Relaxed structures: Ti2Ni

In Ti2Ni, one Ti atom in 16 (6-fold site) was replaced by Ag or In. All runs used one cell of 24 atoms, in which the atoms and the lattice relaxed.

Ag substituting for Ti (6-fold site) in Ti2Ni (Fd-3m), 1 in 16, relaxed in r2SCAN:
{"group": "R-3m", "cell": {"a": 8.002, "c": 19.248}, "sites": [["Ag", "3b", 0, 0, 0.5], ["Ni", "6c", 0, 0, 0.2877], ["Ni", "18h", 0.0791, 0.5395, 0.263], ["Ti", "9e", 0, 0.5, 0], ["Ti", "18h", 0.0816, 0.5408, 0.8552], ["Ti", "18h", 0.0844, 0.5422, 0.6033]]}

Ag substituting for Ti (6-fold site) in Ti2Ni (Fd-3m), 1 in 16, relaxed in PBEsol:
{"group": "R-3m", "cell": {"a": 7.935, "c": 19.103}, "sites": [["Ag", "3b", 0, 0, 0.5], ["Ni", "6c", 0, 0, 0.2889], ["Ni", "18h", 0.085, 0.5425, 0.2638], ["Ti", "9e", 0, 0.5, 0], ["Ti", "18h", 0.0814, 0.5407, 0.8553], ["Ti", "18h", 0.0842, 0.5421, 0.6034]]}

Ag substituting for Ti (6-fold site) in Ti2Ni (Fd-3m), 1 in 16, relaxed in r2SCAN+rVV10:
{"group": "R-3m", "cell": {"a": 7.977, "c": 19.201}, "sites": [["Ag", "3b", 0, 0, 0.5], ["Ni", "6c", 0, 0, 0.2878], ["Ni", "18h", 0.0804, 0.5402, 0.2631], ["Ti", "9e", 0, 0.5, 0], ["Ti", "18h", 0.0815, 0.5408, 0.8551], ["Ti", "18h", 0.0844, 0.5422, 0.6033]]}

Ag substituting for Ti (6-fold site) in Ti2Ni (Fd-3m), 1 in 16, relaxed in HSE06:
{"group": "R-3m", "cell": {"a": 7.999, "c": 19.21}, "sites": [["Ag", "3b", 0, 0, 0.5], ["Ni", "6c", 0, 0, 0.2847], ["Ni", "18h", 0.0744, 0.5372, 0.2624], ["Ti", "9e", 0, 0.5, 0], ["Ti", "18h", 0.0827, 0.5414, 0.8544], ["Ti", "18h", 0.0855, 0.5427, 0.603]]}

In substituting for Ti (6-fold site) in Ti2Ni (Fd-3m), 1 in 16, relaxed in r2SCAN:
{"group": "R-3m", "cell": {"a": 8.036, "c": 19.331}, "sites": [["In", "3b", 0, 0, 0.5], ["Ni", "6c", 0, 0, 0.2855], ["Ni", "18h", 0.0743, 0.5372, 0.264], ["Ti", "9e", 0, 0.5, 0], ["Ti", "18h", 0.083, 0.5415, 0.604], ["Ti", "18h", 0.0859, 0.5429, 0.8543]]}

In substituting for Ti (6-fold site) in Ti2Ni (Fd-3m), 1 in 16, relaxed in PBEsol:
{"group": "R-3m", "cell": {"a": 7.989, "c": 19.097}, "sites": [["In", "3b", 0, 0, 0.5], ["Ni", "6c", 0, 0, 0.288], ["Ni", "18h", 0.0787, 0.5394, 0.2648], ["Ti", "9e", 0, 0.5, 0], ["Ti", "18h", 0.0827, 0.5413, 0.6039], ["Ti", "18h", 0.0861, 0.543, 0.8546]]}

In substituting for Ti (6-fold site) in Ti2Ni (Fd-3m), 1 in 16, relaxed in r2SCAN+rVV10:
{"group": "R-3m", "cell": {"a": 8.013, "c": 19.271}, "sites": [["In", "3b", 0, 0, 0.5], ["Ni", "6c", 0, 0, 0.2859], ["Ni", "18h", 0.0756, 0.5378, 0.2641], ["Ti", "9e", 0, 0.5, 0], ["Ti", "18h", 0.083, 0.5415, 0.6039], ["Ti", "18h", 0.0859, 0.5429, 0.8543]]}

In substituting for Ti (6-fold site) in Ti2Ni (Fd-3m), 1 in 16, relaxed in HSE06:
{"group": "R-3m", "cell": {"a": 8.001, "c": 19.405}, "sites": [["In", "3b", 0, 0, 0.5], ["Ni", "6c", 0, 0, 0.2818], ["Ni", "18h", 0.073, 0.5365, 0.263], ["Ti", "9e", 0, 0.5, 0], ["Ti", "18h", 0.084, 0.542, 0.6037], ["Ti", "18h", 0.0877, 0.5439, 0.8535]]}
